Relaxed structures: CrCuTe4

Biaxial strain was applied to CrCuTe4 in the (100) plane. Positive strain is tensile. The atoms and the rest of the lattice relaxed, so that the only stress is the imposed one.

CrCuTe4 (P2/m), spin-polarized, relaxed in r2SCAN+rVV10:
{"group": "P2/m", "cell": {"a": 5.566, "b": 3.955, "c": 7.119, "beta": 91.03}, "sites": [["Cr", "1f", 0, 0.5, 0.5], ["Cu", "1a", 0, 0, 0], ["Te", "2m", 0.2965, 0, 0.3733], ["Te", "2n", 0.2122, 0.5, 0.8456]]}

CrCuTe4 (P2/m), spin-polarized, relaxed in HSEsol:
{"group": "P2/m", "cell": {"a": 5.484, "b": 3.948, "c": 7.111, "beta": 90.18}, "sites": [["Cr", "1f", 0, 0.5, 0.5], ["Cu", "1a", 0, 0, 0], ["Te", "2m", 0.3018, 0, 0.3749], ["Te", "2n", 0.2094, 0.5, 0.8452]]}

CrCuTe4 (P2/m), -3% biaxial strain in the (100) plane, spin-polarized, relaxed in r2SCAN:
{"group": "P2/m", "cell": {"a": 5.755, "b": 3.85, "c": 7.023, "beta": 92.07}, "sites": [["Cr", "1f", 0, 0.5, 0.5], ["Cu", "1a", 0, 0, 0], ["Te", "2m", 0.2949, 0, 0.3743], ["Te", "2n", 0.2116, 0.5, 0.847]]}

CrCuTe4 (P2/m), -3% biaxial strain in the (100) plane, spin-polarized, relaxed in PBEsol:
{"group": "P2/m", "cell": {"a": 5.61, "b": 3.8, "c": 6.685, "beta": 90.45}, "sites": [["Cr", "1f", 0, 0.5, 0.5], ["Cu", "1a", 0, 0, 0], ["Te", "2m", 0.2884, 0, 0.3622], ["Te", "2n", 0.2318, 0.5, 0.8395]]}

CrCuTe4 (P2/m), -3% biaxial strain in the (100) plane, spin-polarized, relaxed in r2SCAN+rVV10:
{"group": "P2/m", "cell": {"a": 5.687, "b": 3.836, "c": 6.907, "beta": 91.5}, "sites": [["Cr", "1f", 0, 0.5, 0.5], ["Cu", "1a", 0, 0, 0], ["Te", "2m", 0.2955, 0, 0.3694], ["Te", "2n", 0.2191, 0.5, 0.847]]}

CrCuTe4 (P2/m), -3% biaxial strain in the (100) plane, spin-polarized, relaxed in HSEsol:
{"group": "P2/m", "cell": {"a": 5.587, "b": 3.83, "c": 6.895, "beta": 90.71}, "sites": [["Cr", "1f", 0, 0.5, 0.5], ["Cu", "1a", 0, 0, 0], ["Te", "2m", 0.3017, 0, 0.3714], ["Te", "2n", 0.2172, 0.5, 0.8473]]}

CrCuTe4 (P2/m), -3% biaxial strain in the (100) plane, spin-polarized, relaxed in HSE06:
{"group": "P2/m", "cell": {"a": 5.683, "b": 3.87, "c": 7.053, "beta": 91.16}, "sites": [["Cr", "1f", 0, 0.5, 0.5], ["Cu", "1a", 0, 0, 0], ["Te", "2m", 0.3014, 0, 0.3758], ["Te", "2n", 0.2102, 0.5, 0.8468]]}

CrCuTe4 (P2/m), -1.5% biaxial strain in the (100) plane, spin-polarized, relaxed in r2SCAN:
{"group": "P2/m", "cell": {"a": 5.695, "b": 3.909, "c": 7.131, "beta": 91.7}, "sites": [["Cr", "1f", 0, 0.5, 0.5], ["Cu", "1a", 0, 0, 0], ["Te", "2m", 0.2957, 0, 0.3763], ["Te", "2n", 0.2077, 0.5, 0.8461]]}

CrCuTe4 (P2/m), -1.5% biaxial strain in the (100) plane, spin-polarized, relaxed in PBEsol:
{"group": "P2/m", "cell": {"a": 5.531, "b": 3.859, "c": 6.789, "beta": 90.28}, "sites": [["Cr", "1f", 0, 0.5, 0.5], ["Cu", "1a", 0, 0, 0], ["Te", "2m", 0.2896, 0, 0.3648], ["Te", "2n", 0.2272, 0.5, 0.8399]]}

CrCuTe4 (P2/m), -1.5% biaxial strain in the (100) plane, spin-polarized, relaxed in r2SCAN+rVV10:
{"group": "P2/m", "cell": {"a": 5.622, "b": 3.895, "c": 7.014, "beta": 91.28}, "sites": [["Cr", "1f", 0, 0.5, 0.5], ["Cu", "1a", 0, 0, 0], ["Te", "2m", 0.2961, 0, 0.3713], ["Te", "2n", 0.2157, 0.5, 0.8464]]}

CrCuTe4 (P2/m), -1.5% biaxial strain in the (100) plane, spin-polarized, relaxed in HSEsol:
{"group": "P2/m", "cell": {"a": 5.533, "b": 3.89, "c": 7.001, "beta": 90.48}, "sites": [["Cr", "1f", 0, 0.5, 0.5], ["Cu", "1a", 0, 0, 0], ["Te", "2m", 0.3014, 0, 0.373], ["Te", "2n", 0.2135, 0.5, 0.8463]]}

CrCuTe4 (P2/m), -1.5% biaxial strain in the (100) plane, spin-polarized, relaxed in HSE06:
{"group": "P2/m", "cell": {"a": 5.634, "b": 3.93, "c": 7.162, "beta": 90.76}, "sites": [["Cr", "1f", 0, 0.5, 0.5], ["Cu", "1a", 0, 0, 0], ["Te", "2m", 0.3016, 0, 0.3777], ["Te", "2n", 0.2061, 0.5, 0.8454]]}

CrCuTe4 (P2/m), +1.5% biaxial strain in the (100) plane, spin-polarized, relaxed in r2SCAN:
{"group": "P2/m", "cell": {"a": 5.597, "b": 4.028, "c": 7.346, "beta": 90.75}, "sites": [["Cr", "1f", 0, 0.5, 0.5], ["Cu", "1a", 0, 0, 0], ["Te", "2m", 0.2972, 0, 0.3802], ["Te", "2n", 0.2001, 0.5, 0.8436]]}

CrCuTe4 (P2/m), +1.5% biaxial strain in the (100) plane, spin-polarized, relaxed in PBEsol:
{"group": "P2/m", "cell": {"a": 5.407, "b": 3.977, "c": 6.996, "beta": 90.11}, "sites": [["Cr", "1f", 0, 0.5, 0.5], ["Cu", "1a", 0, 0, 0], ["Te", "2m", 0.2903, 0, 0.6309], ["Te", "2n", 0.2192, 0.5, 0.1614]]}

CrCuTe4 (P2/m), +1.5% biaxial strain in the (100) plane, spin-polarized, relaxed in r2SCAN+rVV10:
{"group": "P2/m", "cell": {"a": 5.513, "b": 4.014, "c": 7.227, "beta": 90.68}, "sites": [["Cr", "1f", 0, 0.5, 0.5], ["Cu", "1a", 0, 0, 0], ["Te", "2m", 0.297, 0, 0.375], ["Te", "2n", 0.2089, 0.5, 0.8446]]}

CrCuTe4 (P2/m), +1.5% biaxial strain in the (100) plane, spin-polarized, relaxed in HSEsol:
{"group": "P2/m", "cell": {"a": 5.43, "b": 4.008, "c": 7.214, "beta": 90.27}, "sites": [["Cr", "1f", 0, 0.5, 0.5], ["Cu", "1a", 0, 0, 0], ["Te", "2m", 0.302, 0, 0.6235], ["Te", "2n", 0.2063, 0.5, 0.156]]}

CrCuTe4 (P2/m), +1.5% biaxial strain in the (100) plane, spin-polarized, relaxed in HSE06:
{"group": "P2/m", "cell": {"a": 5.543, "b": 4.049, "c": 7.38, "beta": 90.3}, "sites": [["Cr", "1f", 0, 0.5, 0.5], ["Cu", "1a", 0, 0, 0], ["Te", "2m", 0.3026, 0, 0.6186], ["Te", "2n", 0.1977, 0.5, 0.1574]]}

CrCuTe4 (P2/m), +3% biaxial strain in the (100) plane, spin-polarized, relaxed in r2SCAN:
{"group": "P2/m", "cell": {"a": 5.551, "b": 4.088, "c": 7.455, "beta": 90.12}, "sites": [["Cr", "1f", 0, 0.5, 0.5], ["Cu", "1a", 0, 0, 0], ["Te", "2m", 0.2983, 0, 0.3822], ["Te", "2n", 0.1962, 0.5, 0.8422]]}

CrCuTe4 (P2/m), +3% biaxial strain in the (100) plane, spin-polarized, relaxed in PBEsol:
{"group": "P2/m", "cell": {"a": 5.347, "b": 4.036, "c": 7.099, "beta": 90.36}, "sites": [["Cr", "1f", 0, 0.5, 0.5], ["Cu", "1a", 0, 0, 0], ["Te", "2m", 0.2905, 0, 0.6288], ["Te", "2n", 0.2157, 0.5, 0.1626]]}

CrCuTe4 (P2/m), +3% biaxial strain in the (100) plane, spin-polarized, relaxed in r2SCAN+rVV10:
{"group": "P2/m", "cell": {"a": 5.46, "b": 4.073, "c": 7.333, "beta": 90.27}, "sites": [["Cr", "1f", 0, 0.5, 0.5], ["Cu", "1a", 0, 0, 0], ["Te", "2m", 0.2977, 0, 0.3768], ["Te", "2n", 0.2057, 0.5, 0.8436]]}

CrCuTe4 (P2/m), +3% biaxial strain in the (100) plane, spin-polarized, relaxed in HSEsol:
{"group": "P2/m", "cell": {"a": 5.38, "b": 4.067, "c": 7.321, "beta": 90.76}, "sites": [["Cr", "1f", 0, 0.5, 0.5], ["Cu", "1a", 0, 0, 0], ["Te", "2m", 0.3025, 0, 0.6218], ["Te", "2n", 0.2028, 0.5, 0.1571]]}

CrCuTe4 (P2/m), +3% biaxial strain in the (100) plane, spin-polarized, relaxed in HSE06:
{"group": "P2/m", "cell": {"a": 5.501, "b": 4.109, "c": 7.489, "beta": 91.0}, "sites": [["Cr", "1f", 0, 0.5, 0.5], ["Cu", "1a", 0, 0, 0], ["Te", "2m", 0.3036, 0, 0.6166], ["Te", "2n", 0.1935, 0.5, 0.1588]]}

CrCuTe4 (P2/m), +3% biaxial strain in the (100) plane, other dimensions held, spin-polarized, relaxed in r2SCAN:
{"group": "P2/m", "cell": {"a": 5.644, "b": 4.088, "c": 7.456, "beta": 91.26}, "sites": [["Cr", "1f", 0, 0.5, 0.5], ["Cu", "1a", 0, 0, 0], ["Te", "2m", 0.2951, 0, 0.3848], ["Te", "2n", 0.1932, 0.5, 0.8446]]}

CrCuTe4 (P2/m), +3% biaxial strain in the (100) plane, other dimensions held, spin-polarized, relaxed in PBEsol:
{"group": "P2/m", "cell": {"a": 5.465, "b": 4.036, "c": 7.099, "beta": 90.05}, "sites": [["Cr", "1f", 0, 0.5, 0.5], ["Cu", "1a", 0, 0, 0], ["Te", "2m", 0.289, 0, 0.3748], ["Te", "2n", 0.2102, 0.5, 0.8384]]}

CrCuTe4 (P2/m), +3% biaxial strain in the (100) plane, other dimensions held, spin-polarized, relaxed in r2SCAN+rVV10:
{"group": "P2/m", "cell": {"a": 5.567, "b": 4.073, "c": 7.334, "beta": 91.02}, "sites": [["Cr", "1f", 0, 0.5, 0.5], ["Cu", "1a", 0, 0, 0], ["Te", "2m", 0.2955, 0, 0.3797], ["Te", "2n", 0.2016, 0.5, 0.8452]]}

CrCuTe4 (P2/m), +3% biaxial strain in the (100) plane, other dimensions held, spin-polarized, relaxed in HSEsol:
{"group": "P2/m", "cell": {"a": 5.481, "b": 4.067, "c": 7.321, "beta": 90.14}, "sites": [["Cr", "1f", 0, 0.5, 0.5], ["Cu", "1a", 0, 0, 0], ["Te", "2m", 0.2997, 0, 0.381], ["Te", "2n", 0.1988, 0.5, 0.8447]]}

CrCuTe4 (P2/m), +3% biaxial strain in the (100) plane, other dimensions held, spin-polarized, relaxed in HSE06:
{"group": "P2/m", "cell": {"a": 5.586, "b": 4.109, "c": 7.489, "beta": 90.28}, "sites": [["Cr", "1f", 0, 0.5, 0.5], ["Cu", "1a", 0, 0, 0], ["Te", "2m", 0.2997, 0, 0.386], ["Te", "2n", 0.1906, 0.5, 0.8438]]}
